Computed properties of CsTaO2S (P4/mmm)

This crystal was derived from KTaO2S (P4/mmm; itself made from KTaO3 by substitution) by replacing K by Cs.

How was it computed?
The geometry is from PBE (VASP, 520 eV cutoff) under symmetry constraints. Values from the machine-learned potential MACE-MPA-0 follow a separate relaxation.

Computing times, on virtual CPUs of a shared server
Method | k-points | One run
PBE (VASP) | 9×9×7 | 57 s on 1 CPU
MACE-MPA-0 | n/a | under 1 s on 1 CPU
One run is the wall time to compute the 5-atom cell from scratch, at fixed geometry with those k-points, plus any analysis of its bands, orbitals and charges, which differs between methods.

A machine-learned potential finds that this structure, once disturbed, distorts and gains at least 325 meV per atom. The formation energy's elemental references include the S8 molecule.

Where are the atoms?
The crystal is tetragonal (P4/mmm). Its primitive cell in extended XYZ format, in Å:
5
Lattice="4.2132 0 0 0 4.2132 0 0 0 4.9203" pbc="T T T"
O 0 2.107 0
O 2.107 0 0
S 0 0 2.46
Cs 2.107 2.107 2.46
Ta 0 0 0

Cs has 4 S at 2.98 Å; Ta has 4 O at 2.11 and 2 S at 2.46 Å.

What is known of its stability?
At 0 K, MACE-MPA-0 finds it unstable, with imaginary vibration at the zone centre (down to 344i cm⁻¹).

What does the calculation predict?
Formation energy (eV/atom): PBE gives −1.709, MACE-MPA-0 gives −1.810
Volume per atom (Å³): PBE gives 17.47, MACE-MPA-0 gives 17.76
Bulk modulus (GPa): MACE-MPA-0 gives 118

It has no band gap in PBE.